AlPSiSe (P3m1)

AlPSiSe was modelled from AlAsSiSe (P3m1) by replacing As by P.

How was it computed?
r2SCAN+D3(BJ): meta-GGA DFT (VASP), gave the structure
HSE06+D3(BJ): hybrid DFT (VASP), at the r2SCAN+D3(BJ) geometry

Computing times, on virtual CPUs of a shared Intel Xeon server
Method | k-points | One run
r2SCAN+D3(BJ) (VASP) | 9×9×4 | 44 s on 1 CPU
r2SCAN+D4 (VASP) | 9×9×4 | 73 s on 1 CPU
SCAN+rVV10 (VASP) | 9×9×4 | 57 s on 1 CPU
HSE06+D3(BJ) (VASP) | 5×5×2 | 61 s on 1 CPU
RS-DDH (VASP) | 5×5×2 | 57 s on 1 CPU
RPA@r2SCAN (VASP) | n/a | 25 min on 8 CPUs
One run is the wall time to compute the 4-atom cell from scratch, at fixed geometry with those k-points, plus any analysis of its bands, orbitals and charges, which differs between methods. One run of RS-DDH (VASP) leaves out the run for its permittivity. The RPA's time for a cell covers about twenty starts of its program, on the primitive cell and several k-meshes, which count as one run.

The formation energy's elemental references include orthorhombic P. A mobility here is the drift mobility that phonons alone allow, with no impurities, defects or alloy disorder; a Hall mobility can be 0.6 to 2 times that. It is from the Boltzmann equation at the r2SCAN+D3(BJ) geometry, with bands fitted to a separate HSE06 run and spin–orbit coupling added. The phonons and couplings are PBEsol's, as the program for them takes no meta-GGA. The phonons are adjusted to match the speeds of sound and zone-centre vibrations of r2SCAN+D3(BJ) (VASP), and PBEsol's permittivity is lowered by a rule tuned to measured ones. In tests with r2SCAN the mobility was 0.7 to 1.2 times the highest measured one for the purest crystals (Si, Ge, GaAs and InP). Across 33 crystals this ratio was typically 1.3, as it was with PBEsol, and between 0.8 and 5 in four cases out of five. A change of under about 10% can be numerical. For electrons, two kinds of valley lie so close in energy that HSE06's usual error could change the mobility greatly.

Where are the atoms?
The crystal is trigonal, P3m1 (No. 156), with a = 3.621 Å, c = 7.921 Å. Its sites are Al 1a (0, 0, 0.988); Si 1a (0, 0, 0.295); P 1b (1/3, 2/3, 0.417); Se 1c (2/3, 1/3, 0.840).

What does the calculation predict?
Property | Method and value
Band gap (eV) | r2SCAN+D3(BJ) gives 1.06, HSE06+D3(BJ) gives 1.46
Formation energy (eV/atom) | r2SCAN+D3(BJ) gives −0.471
Volume per atom (Å³) | r2SCAN+D3(BJ) gives 22.49
Electron mobility at 300 K (mean over directions), in cm²/(V s) | r2SCAN+D3(BJ) gives 69.7

In r2SCAN+D3(BJ) the gap is indirect; the valence edge is mainly P p and Se p. PBEsol+D3(BJ) in the program GPAW disagrees on the band gap, giving 0.13 eV.

What is known of its stability?
At 0 K, r2SCAN+D3(BJ) finds no imaginary vibration at the zone centre. The RPA's numerical error is about 5 meV per atom in a crystal with a clear gap and 15 in one without, or at times three times that, so it doesn't resolve smaller differences. In RPA@r2SCAN (VASP), at the r2SCAN+D3(BJ) geometry, this crystal's formation energy from the elements is −0.532 eV/atom.